Relaxed structures: ScGaN2

In ScGaN2, one Ga atom in 7 was replaced by Mg, Ge or Sn. All runs used one cell of 28 atoms, in which the atoms and the lattice relaxed.

Mg substituting for Ga in ScGaN2 (R-3m), 1 in 7, relaxed in PBE (VASP):
{"group": "R-3", "cell": {"a": 8.325, "c": 14.989}, "sites": [["Ga", "18f", 0.0496, 0.8089, 0.1669], ["Mg", "3b", 0, 0, 0.5], ["N", "6c", 0, 0, 0.2471], ["N", "18f", 0.0466, 0.8095, 0.9134], ["N", "18f", 0.0491, 0.8061, 0.4178], ["Sc", "3a", 0, 0, 0], ["Sc", "18f", 0.0476, 0.8105, 0.6661]]}

Ge substituting for Ga in ScGaN2 (R-3m), 1 in 7, spin-polarized, relaxed in PBE (VASP):
{"group": "R-3", "cell": {"a": 8.269, "c": 15.067}, "sites": [["Ga", "18f", 0.0474, 0.8101, 0.1661], ["Ge", "3b", 0, 0, 0.5], ["N", "6c", 0, 0, 0.2455], ["N", "18f", 0.0452, 0.8152, 0.4213], ["N", "18f", 0.0477, 0.8089, 0.9131], ["Sc", "3a", 0, 0, 0], ["Sc", "18f", 0.0476, 0.8087, 0.6688]]}

Sn substituting for Ga in ScGaN2 (R-3m), 1 in 7, relaxed in PBE (VASP):
{"group": "R-3", "cell": {"a": 8.328, "c": 15.185}, "sites": [["Ga", "18f", 0.0441, 0.8114, 0.1664], ["N", "6c", 0, 0, 0.2458], ["N", "18f", 0.0466, 0.8088, 0.9128], ["N", "18f", 0.0479, 0.8079, 0.419], ["Sc", "3a", 0, 0, 0], ["Sc", "18f", 0.0488, 0.808, 0.6692], ["Sn", "3b", 0, 0, 0.5]]}
